KAlTe2 (Cccm)

KAlTe2 was derived from CsAlTe2 (C2/c) by replacing Cs by K, then relaxing it anew from a structure of space group Ama2.

Method
We optimised the atoms and lattice with plane-wave r2SCAN in VASP, keeping the symmetry. For comparison we relaxed it with the hybrid HSE06 (VASP), PBEsol (VASP) and the machine-learned potential SevenNet-l3i5+D3(BJ).

Computing times, on virtual CPUs of a shared Intel Xeon server
Method | k-points | One run
r2SCAN (VASP) | 4×4×4 | not given
r2SCAN (GPAW) | 4×4×4 | 4.7 min on 2 CPUs
PBEsol (VASP) | 4×4×4 | not given
r2SCAN+D3(BJ) (VASP) | 4×4×4 | not given
SCAN+rVV10 (VASP) | 4×4×4 | not given
HSE06 (VASP) | 2×2×2 | not given
DD-r2SCANH (VASP) | 2×2×2 | not given
SevenNet-l3i5+D3(BJ) | n/a | under 1 s on 1 CPU
One run is the wall time to compute the 8-atom cell from scratch, at fixed geometry with those k-points, plus any analysis of its bands, orbitals and charges, which differs between methods. One run of DD-r2SCANH (VASP) leaves out the run for its permittivity. Semilocal runs correct the energies, forces and stresses of HSE06 (VASP) for a coarse k-mesh, and a single run's time leaves them out.

An atom moved by 1.0 Å as the cell relaxed, so its bonds may not be those that it was built with. The cell relaxed into a higher symmetry, space group 66. The cell's proportions changed by 38% as it relaxed. Spin-orbit coupling is left out of the properties listed below, though the crystal holds Te. The HSE06 k-mesh is coarse, which can put its gap about 0.1 eV off.

Structure
The crystal is orthorhombic (Cccm). Its primitive cell in extended XYZ format, in Å:
8
Lattice="6.5844 0 0 0 7.2159 3.0448 0 -7.2159 3.0448" pbc="T T T"
Al 0 0 2.029
Al 3.292 0 2.029
Te 1.646 1.48 3.441
Te 4.938 -1.48 3.441
Te 1.646 5.736 3.662
Te 4.938 -5.736 3.662
K 1.646 -3.608 3.551
K 4.938 3.608 3.551

Al has 4 Te at 2.63 Å.

Stability
At 0 K, r2SCAN finds almost no stiffness against one strain. In r2SCAN another structure, of space group I4/mcm, lies 46 meV/atom lower.

Properties
Property | r2SCAN | HSE06 | PBEsol | SevenNet-l3i5+D3(BJ)
Band gap (eV) | 1.99 | 2.42 | 1.52 | n/a
Formation energy (eV/atom) | −0.913 | −0.888 | −0.703 | −0.755
Volume per atom (Å³) | 36.17 | 36.85 | 34.67 | 34.47
Bulk modulus (GPa) | n/a | n/a | n/a | 14

In r2SCAN the gap is indirect; the valence edge is mainly Te p; the conduction edge is mainly Al s and Te p.